Relaxed structures: MoPtS3Se

Sheets with different numbers of (001) layers were taken from layered MoPtS3Se, stacked as in the bulk. Indices refer to the conventional cell of the ordered crystal (Pm). Each sheet stands free in vacuum, and its atoms and in-plane lattice relaxed.

MoPtS3Se (Pm), spin-polarized, relaxed in rVV10:
{"group": "Pm", "cell": {"a": 5.857, "b": 3.476, "c": 6.234, "beta": 94.07}, "sites": [["Mo", "1a", 0.9735, 0, 0.9699], ["Pt", "1b", 0.5999, 0.5, 0.0683], ["S", "1a", 0.5822, 0, 0.808], ["S", "1a", 0.7529, 0, 0.2957], ["S", "1b", 0.2064, 0.5, 0.1796], ["Se", "1b", 0.0532, 0.5, 0.6825]]}

A sheet of MoPtS3Se (Pm), 1 layer, spin-polarized, relaxed in rVV10:
6
Lattice="3.4635 0 0 0 5.806 0 0 0 16.8137" pbc="T T F"
S 0 4.284 6.504
S 1.732 1.104 7.187
Pt 1.732 3.447 7.897
Mo 0 5.676 8.561
S 0 3.446 9.513
Se 1.732 0.435 10.349

A sheet of MoPtS3Se (Pm), 2 layers, spin-polarized, relaxed in rVV10:
12
Lattice="3.4661 0 0 0 5.8218 0 0 0 23.0333" pbc="T T F"
S 0 4.282 6.457
S 1.733 1.105 7.131
Pt 1.733 3.455 7.857
Mo 0 5.683 8.494
S 0 3.458 9.478
Se 1.733 0.459 10.272
S 0 4.701 12.765
S 1.733 1.562 13.477
Pt 1.733 3.901 14.178
Mo 0 0.311 14.819
S 0 3.911 15.795
Se 1.733 0.863 16.617

A sheet of MoPtS3Se (Pm), 3 layers, spin-polarized, relaxed in rVV10:
18
Lattice="3.4685 0 0 0 5.8318 0 0 0 29.253" pbc="T T F"
S 0 4.296 6.44
S 1.734 1.116 7.118
Pt 1.734 3.469 7.84
Mo 0 5.699 8.474
S 0 3.472 9.459
Se 1.734 0.462 10.254
S 0 4.703 12.717
S 1.734 1.566 13.428
Pt 1.734 3.91 14.135
Mo 0 0.305 14.752
S 0 3.919 15.757
Se 1.734 0.893 16.541
S 0 5.14 19.002
S 1.734 1.994 19.719
Pt 1.734 4.337 20.413
Mo 0 0.739 21.056
S 0 4.347 22.029
Se 1.734 1.292 22.853
